Pb3Zn3Te4Se2 (P1)

Pb3Zn3Te4Se2 was derived from PbZnSe2 (R3m; itself made from InSe by substitution) by replacing 66.7% of the Se by Te in an ordered pattern.

Method
We optimised the atoms and lattice with plane-wave rVV10 in our DFT code. We then ran the hybrid HSE06 (our DFT code) on the result. For comparison we relaxed it with r2SCAN+rVV10 (our DFT code).

Computing times, on virtual CPUs of a shared AMD EPYC server
Method | k-points | One run
rVV10 (our DFT code) | 4×4×3 | 2.2 min on 1 CPU
r2SCAN+rVV10 (our DFT code) | 4×4×3 | 47 s on 2 CPUs
TASK (GPAW) | 4×4×3 | not given
HISS (our DFT code) | 3×3×2 | 85 s on 2 CPUs
HSE06 (our DFT code) | 3×3×2 | 81 s on 2 CPUs
One run is the wall time to compute the 12-atom cell from scratch, at fixed geometry with those k-points, plus any analysis of its bands, orbitals and charges, which differs between methods.

Spin-orbit coupling is left out of the properties listed below, though the crystal holds Pb and Te. The geometry comes from the rVV10 functional, which tends to make lattice constants too large, by up to about 3%.

Structure
The crystal is triclinic (P1). Its primitive cell in fractional coordinates:
a, b, c = 7.455, 7.45, 8.748 Å; α, β, γ = 97.63°, 105.98°, 60°
Zn 0.1972 0.3504 0.6241
Zn 0.5564 0.6665 0.6221
Zn 0.874 0.9883 0.6258
Te 0.0557 0.6646 0.1807
Te 0.3919 0.9955 0.1757
Te 0.1842 0.0034 0.5522
Te 0.5165 0.3346 0.5401
Se 0.7183 0.3317 0.16
Se 0.8565 0.6684 0.5645
Pb 0.3345 0.335 0.9794
Pb 0.6606 0.6537 0.9766
Pb 0.9812 0.0079 0.9795

Properties
Property | Method and value
Band gap (eV) | rVV10 gives 0.52, HSE06 gives 0.98, r2SCAN+rVV10 gives 0.85
Formation energy (eV/atom) | rVV10 gives −0.282, r2SCAN+rVV10 gives −0.371
Volume per atom (Å³) | rVV10 gives 33.71, r2SCAN+rVV10 gives 32.45
Bulk modulus (GPa) | rVV10 gives 24, r2SCAN+rVV10 gives 24

In rVV10 the gap is indirect; the valence edge is mainly Te p and Se p. TASK in the program GPAW disagrees on the band gap, giving 1.27 eV.

Stability
At 0 K, rVV10 finds no imaginary vibration at the zone centre. Its rVV10 energy of mixing from PbZnSe2 and PbZnTe2 in the R3m structure is +4 meV/atom.